Relaxed structures: KBSe2

In KBSe2 at 5 GPa, every Se atom was replaced by S or Te. Each began in the structure of KBSe2, and the atoms and the lattice relaxed at 5 GPa within its symmetry.

KBS2 (Cm), at 5 GPa, relaxed in PBEsol (VASP):
{"group": "Cm", "cell": {"a": 9.573, "b": 3.106, "c": 5.57, "beta": 114.23}, "sites": [["B", "2a", 0.344, 0.5, 0.9826], ["K", "2a", 0.0642, 0.5, 0.4899], ["S", "2a", 0.268, 0.5, 0.2139], ["S", "2a", 0.3868, 0, 0.8346]]}

KBTe2 (Cm), at 5 GPa, relaxed in PBEsol (VASP):
{"group": "Cm", "cell": {"a": 11.321, "b": 3.453, "c": 6.002, "beta": 121.05}, "sites": [["B", "2a", 0.3528, 0.5, 0.7162], ["K", "2a", 0.0631, 0.5, 0.6227], ["Te", "2a", 0.2578, 0.5, 0.3066], ["Te", "2a", 0.3893, 0, 0.9595]]}
